Relaxed structures: BaLa2TiO6

Hydrostatic pressure was applied to BaLa2TiO6. The atoms and the lattice relaxed at each pressure.

BaLa2TiO6 (R32), unstable to distortion according to a learned potential, relaxed in PBE (doubtful):
{"group": "R32", "cell": {"a": 6.206, "c": 16.382}, "sites": [["Ba", "3b", 0, 0, 0.5], ["La", "6c", 0, 0, 0.2447], ["O", "9d", 0, 0.2907, 0], ["O", "9e", 0, 0.598, 0.5], ["Ti", "3a", 0, 0, 0]]}

BaLa2TiO6 (R32), at 2 GPa, relaxed in PBE (doubtful):
{"group": "R32", "cell": {"a": 6.174, "c": 16.056}, "sites": [["Ba", "3b", 0, 0, 0.5], ["La", "6c", 0, 0, 0.2462], ["O", "9d", 0, 0.2919, 0], ["O", "9e", 0, 0.5981, 0.5], ["Ti", "3a", 0, 0, 0]]}

BaLa2TiO6 (R32), at 4 GPa, relaxed in PBE (doubtful):
{"group": "R32", "cell": {"a": 6.148, "c": 15.765}, "sites": [["Ba", "3b", 0, 0, 0.5], ["La", "6c", 0, 0, 0.2475], ["O", "9d", 0, 0.2929, 0], ["O", "9e", 0, 0.5984, 0.5], ["Ti", "3a", 0, 0, 0]]}

BaLa2TiO6 (R32), at 8 GPa, relaxed in PBE (doubtful):
{"group": "R32", "cell": {"a": 6.106, "c": 15.26}, "sites": [["Ba", "3b", 0, 0, 0.5], ["La", "6c", 0, 0, 0.2496], ["O", "9d", 0, 0.2942, 0], ["O", "9e", 0, 0.5991, 0.5], ["Ti", "3a", 0, 0, 0]]}
